Computed properties of HgZnSe2O8 (Pm)

The starting structure is that of HgSeO4 (Pmn2_1), with half of the Hg replaced by Zn in one ordered arrangement.

Method
PBEsol: plane-wave DFT (Quantum ESPRESSO), gave the structure
HSE06: hybrid DFT (VASP), at the PBEsol geometry
SevenNet-l3i5: machine-learned potential, relaxed for itself

Computing times, on virtual CPUs of a shared server
Method | k-points | One run
PBEsol (Quantum ESPRESSO) | 5×4×5 | 2.5 min on 4 CPUs
rSCAN (VASP) | 5×4×5 | not given
HSE06 (VASP) | 3×2×3 | not given
SevenNet-l3i5 | n/a | under 1 s on 1 CPU
One run is the wall time to compute the 12-atom cell from scratch, at fixed geometry with those k-points, plus any analysis of its bands, orbitals and charges, which differs between methods.

A machine-learned potential finds that this structure, once disturbed, distorts and gains at least 19 meV per atom. The HSE06 k-mesh misses a band edge, which was reached by a step of 0.19 eV along the PBEsol bands. Spin-orbit coupling is left out of the properties listed below, though the crystal holds Hg.

Structure
{"space_group": "Pm (No. 6)", "abc_angstrom": [4.939, 6.393, 4.969], "angles": [90, 94.84, 90], "sites": [["O", "1b", 0.7233, 0.5, 0.2812], ["O", "1a", 0.3362, 0, 0.835], ["O", "1b", 0.3382, 0.5, 0.8696], ["O", "1a", 0.6562, 0, 0.4221], ["O", "2c", 0.8244, 0.3031, 0.8013], ["O", "2c", 0.1717, 0.2092, 0.3642], ["Zn", "1b", 0.0807, 0.5, 0.5284], ["Se", "1b", 0.668, 0.5, 0.9494], ["Se", "1a", 0.3397, 0, 0.5027], ["Hg", "1a", 0.8657, 0, 0.0244]]}

Properties
Property | Method and value
Band gap (eV) | PBEsol gives 1.38, HSE06 gives 3.20
Formation energy (eV/atom) | PBEsol gives −0.745, SevenNet-l3i5 gives −0.666
Volume per atom (Å³) | PBEsol gives 13.03, SevenNet-l3i5 gives 13.87

In PBEsol the gap is indirect; the valence edge is mainly O p.

Stability
At 0 K, SevenNet-l3i5 finds it unstable against strain.